Relaxed structures: Ge2Sb2Te5

The amount of Pb in Ge2Sb2Te5 was varied, by putting it in place of one Sb atom in cells of 63, 36 and 18 atoms. In each cell the atoms and the lattice relaxed.

Ge2Sb2Te5 (P-3m1), relaxed in rVV10:
{"group": "P-3m1", "cell": {"a": 4.351, "c": 17.354}, "sites": [["Ge", "2d", "1/3", "2/3", 0.8988], ["Sb", "2c", 0, 0, 0.3185], ["Te", "1a", 0, 0, 0], ["Te", "2d", "1/3", "2/3", 0.1998], ["Te", "2d", "1/3", "2/3", 0.5821]]}

Pb substituting for Sb in Ge2Sb2Te5 (P-3m1), 7.14% Pb, relaxed in rVV10:
{"group": "P3", "cell": {"a": 11.509, "c": 17.251}, "sites": [["Ge", "1b", "1/3", "2/3", 0.8982], ["Ge", "1c", "2/3", "1/3", 0.1019], ["Ge", "3d", 0.0496, 0.2389, 0.897], ["Ge", "3d", 0.0963, 0.4751, 0.101], ["Ge", "3d", 0.2385, 0.1883, 0.101], ["Ge", "3d", 0.4752, 0.3779, 0.8968], ["Pb", "1a", 0, 0, 0.6787], ["Sb", "1a", 0, 0, 0.3207], ["Sb", "3d", 0.143, 0.7144, 0.3207], ["Sb", "3d", 0.1451, 0.7173, 0.678], ["Sb", "3d", 0.4284, 0.1398, 0.677], ["Sb", "3d", 0.4289, 0.1432, 0.3199], ["Te", "1a", 0, 0, 0.0011], ["Te", "1b", "1/3", "2/3", 0.2016], ["Te", "1b", "1/3", "2/3", 0.5785], ["Te", "1c", "2/3", "1/3", 0.4217], ["Te", "1c", "2/3", "1/3", 0.8012], ["Te", "3d", 0.046, 0.2375, 0.202], ["Te", "3d", 0.0492, 0.2476, 0.5757], ["Te", "3d", 0.0952, 0.4755, 0.7998], ["Te", "3d", 0.0956, 0.4791, 0.4209], ["Te", "3d", 0.144, 0.7145, 0.0015], ["Te", "3d", 0.2376, 0.1903, 0.4221], ["Te", "3d", 0.2424, 0.1932, 0.8021], ["Te", "3d", 0.4281, 0.1446, 0.0025], ["Te", "3d", 0.4741, 0.3785, 0.578], ["Te", "3d", 0.4758, 0.3812, 0.2027]]}

Pb substituting for Sb in Ge2Sb2Te5 (P-3m1), 12.5% Pb, relaxed in rVV10:
{"group": "P3m1", "cell": {"a": 8.666, "c": 17.463}, "sites": [["Ge", "1b", "1/3", "2/3", 0.0962], ["Ge", "1c", "2/3", "1/3", 0.8955], ["Ge", "3d", 0.1652, 0.3303, 0.8968], ["Ge", "3d", 0.3349, 0.1675, 0.1015], ["Pb", "1a", 0, 0, 0.6821], ["Sb", "1a", 0, 0, 0.3161], ["Sb", "3d", 0.0006, 0.5003, 0.3195], ["Sb", "3d", 0.0052, 0.5026, 0.6755], ["Te", "1a", 0, 0, 0.0025], ["Te", "1b", "1/3", "2/3", 0.4182], ["Te", "1b", "1/3", "2/3", 0.8004], ["Te", "1c", "2/3", "1/3", 0.2022], ["Te", "1c", "2/3", "1/3", 0.579], ["Te", "3d", 0.0019, 0.501, 0.0042], ["Te", "3d", 0.1663, 0.3326, 0.2032], ["Te", "3d", 0.1703, 0.3406, 0.5775], ["Te", "3d", 0.3324, 0.1662, 0.4197], ["Te", "3d", 0.3386, 0.1693, 0.8047]]}

Pb substituting for Sb in Ge2Sb2Te5 (P-3m1), 25% Pb, relaxed in rVV10:
18
Lattice="4.3438 0 0 -2.1719 3.7618 0 0 0 34.8587" pbc="T T T"
Ge 2.172 1.254 1.742
Te 0 2.508 3.414
Sb 0 0 5.534
Te 2.172 1.254 7.245
Te 0 2.508 9.903
Pb 0 0 11.669
Te 2.172 1.254 14.131
Ge 0 2.508 15.627
Te 0 0 17.644
Ge 2.172 1.254 19.21
Te 0 2.508 21.103
Sb 0 0 23.051
Te 2.172 1.254 24.827
Te 0 2.508 27.543
Sb 0 0 29.272
Te 2.172 1.254 31.363
Ge 0 2.508 33.064
Te 0 0 34.816
